Relaxed structures: WPdNi2Ge2

Shear strain was applied to WPdNi2Ge2 between [110] and [001]. The strain is the decrease of the right angle between them, in hundredths of a radian. Only the atoms relaxed in the strained cells.

WPdNi2Ge2 (P4mm), relaxed in PBEsol:
{"group": "P4mm", "cell": {"a": 3.595, "c": 6.216}, "sites": [["Ge", "1a", 0, 0, 0.749], ["Ge", "1b", 0.5, 0.5, 0.2494], ["Ni", "2c", 0, 0.5, 0.996], ["Pd", "1a", 0, 0, 0.3533], ["W", "1b", 0.5, 0.5, 0.6563]]}

WPdNi2Ge2 (P4mm), relaxed in HSE06:
{"group": "P4mm", "cell": {"a": 3.58, "c": 6.301}, "sites": [["Ge", "1a", 0, 0, 0.7503], ["Ge", "1b", 0.5, 0.5, 0.2462], ["Ni", "2c", 0, 0.5, 0.9946], ["Pd", "1a", 0, 0, 0.3586], ["W", "1b", 0.5, 0.5, 0.6557]]}

WPdNi2Ge2 (P4mm), +1.12% shear strain between [110] and [001], relaxed in r2SCAN:
{"group": "Cm", "cell": {"a": 5.111, "b": 5.11, "c": 6.228, "beta": 90.64}, "sites": [["Ge", "2a", 0.0015, 0.5, 0.2496], ["Ge", "2a", 0.4985, 0.5, 0.7487], ["Ni", "4b", 0.25, 0.2506, 0.9954], ["Pd", "2a", 0.0022, 0, 0.353], ["W", "2a", 0.4978, 0, 0.658]]}

WPdNi2Ge2 (P4mm), +1.12% shear strain between [110] and [001], relaxed in PBEsol:
{"group": "Cm", "cell": {"a": 5.084, "b": 5.084, "c": 6.216, "beta": 90.64}, "sites": [["Ge", "2a", 0.0016, 0.5, 0.2495], ["Ge", "2a", 0.4984, 0.5, 0.7489], ["Ni", "4b", 0.25, 0.2505, 0.996], ["Pd", "2a", 0.0022, 0, 0.3533], ["W", "2a", 0.4977, 0, 0.6563]]}

WPdNi2Ge2 (P4mm), +1.12% shear strain between [110] and [001], relaxed in HSE06:
{"group": "Cm", "cell": {"a": 5.063, "b": 5.062, "c": 6.302, "beta": 90.64}, "sites": [["Ge", "2a", 0.0013, 0.5, 0.2462], ["Ge", "2a", 0.4987, 0.5, 0.7502], ["Ni", "4b", 0.2501, 0.2505, 0.9946], ["Pd", "2a", 0.0019, 0, 0.3586], ["W", "2a", 0.4979, 0, 0.6557]]}

WPdNi2Ge2 (P4mm), +2.25% shear strain between [110] and [001], relaxed in r2SCAN:
{"group": "Cm", "cell": {"a": 5.111, "b": 5.11, "c": 6.229, "beta": 91.29}, "sites": [["Ge", "2a", 0.003, 0.5, 0.2497], ["Ge", "2a", 0.4969, 0.5, 0.7486], ["Ni", "4b", 0.25, 0.2511, 0.9954], ["Pd", "2a", 0.0043, 0, 0.3528], ["W", "2a", 0.4957, 0, 0.658]]}

WPdNi2Ge2 (P4mm), +2.25% shear strain between [110] and [001], relaxed in PBEsol:
{"group": "Cm", "cell": {"a": 5.084, "b": 5.084, "c": 6.216, "beta": 91.29}, "sites": [["Ge", "2a", 0.0033, 0.5, 0.2496], ["Ge", "2a", 0.4968, 0.5, 0.7489], ["Ni", "4b", 0.25, 0.2511, 0.996], ["Pd", "2a", 0.0045, 0, 0.3532], ["W", "2a", 0.4954, 0, 0.6564]]}

WPdNi2Ge2 (P4mm), +2.25% shear strain between [110] and [001], relaxed in HSE06:
{"group": "Cm", "cell": {"a": 5.063, "b": 5.062, "c": 6.303, "beta": 91.29}, "sites": [["Ge", "2a", 0.0027, 0.5, 0.2463], ["Ge", "2a", 0.4973, 0.5, 0.7502], ["Ni", "4b", 0.2502, 0.2511, 0.9947], ["Pd", "2a", 0.0038, 0, 0.3585], ["W", "2a", 0.4959, 0, 0.6557]]}

WPdNi2Ge2 (P4mm), +3.38% shear strain between [110] and [001], relaxed in r2SCAN:
{"group": "Cm", "cell": {"a": 5.111, "b": 5.11, "c": 6.229, "beta": 91.94}, "sites": [["Ge", "2a", 0.0046, 0, 0.2515], ["Ge", "2a", 0.4954, 0, 0.7501], ["Ni", "4b", 0.25, 0.2483, 0.0045], ["Pd", "2a", 0.4935, 0.5, 0.6473], ["W", "2a", 0.0065, 0.5, 0.3419]]}

WPdNi2Ge2 (P4mm), +3.38% shear strain between [110] and [001], relaxed in PBEsol:
{"group": "Cm", "cell": {"a": 5.085, "b": 5.084, "c": 6.217, "beta": 91.94}, "sites": [["Ge", "2a", 0.0048, 0, 0.2513], ["Ge", "2a", 0.495, 0, 0.7502], ["Ni", "4b", 0.25, 0.2484, 0.0039], ["Pd", "2a", 0.4932, 0.5, 0.6471], ["W", "2a", 0.0069, 0.5, 0.3436]]}

WPdNi2Ge2 (P4mm), +3.38% shear strain between [110] and [001], relaxed in HSE06:
{"group": "Cm", "cell": {"a": 5.063, "b": 5.062, "c": 6.303, "beta": 91.94}, "sites": [["Ge", "2a", 0.0041, 0, 0.25], ["Ge", "2a", 0.496, 0, 0.7536], ["Ni", "4b", 0.2497, 0.2484, 0.0053], ["Pd", "2a", 0.4943, 0.5, 0.6417], ["W", "2a", 0.0063, 0.5, 0.3442]]}
